Relaxed structures: Ta2O5

The crystal structure of Ta2O5 was changed from Pmmn to P2/m, Pbam or I4/mmm. The composition was held, and the atoms and the lattice relaxed within each structure's symmetry.

Ta2O5 (Pmmn), relaxed in PBE (CP2K):
{"group": "Pmmn", "origin": 2, "cell": {"a": 3.849, "b": 13.023, "c": 3.864}, "sites": [["O", "2a", 0.25, 0.25, 0.9979], ["O", "4e", 0.25, 0.1009, 0.4962], ["O", "4e", 0.25, 0.5658, 0.0007], ["Ta", "4e", 0.25, 0.1043, 0.9837]]}

Ta2O5 (Cmmm), relaxed in PBE (CP2K):
{"group": "Cmmm", "cell": {"a": 3.849, "b": 13.035, "c": 3.857}, "sites": [["O", "2b", 0, 0.5, 0], ["O", "4i", 0, 0.1843, 0], ["O", "4j", 0, 0.3509, 0.5], ["Ta", "4i", 0, 0.3543, 0]]}

Ta2O5 (Pbam), relaxed in PBE (CP2K):
{"group": "Pbam", "cell": {"a": 5.753, "b": 11.901, "c": 3.602}, "sites": [["O", "2b", 0, 0, 0.5], ["O", "4g", 0.242, 0.384, 0], ["O", "4h", 0.093, 0.2362, 0.5], ["Ta", "4h", 0.1545, 0.8577, 0.5]]}

Ta2O5 (I4/mmm), unstable to distortion according to a learned potential, relaxed in PBE (CP2K):
{"group": "I4/mmm", "cell": {"a": 5.254, "c": 9.529}, "sites": [["O", "2a", 0, 0, 0], ["O", "8f", 0.25, 0.25, 0.25], ["Ta", "4e", 0, 0, 0.1978]]}
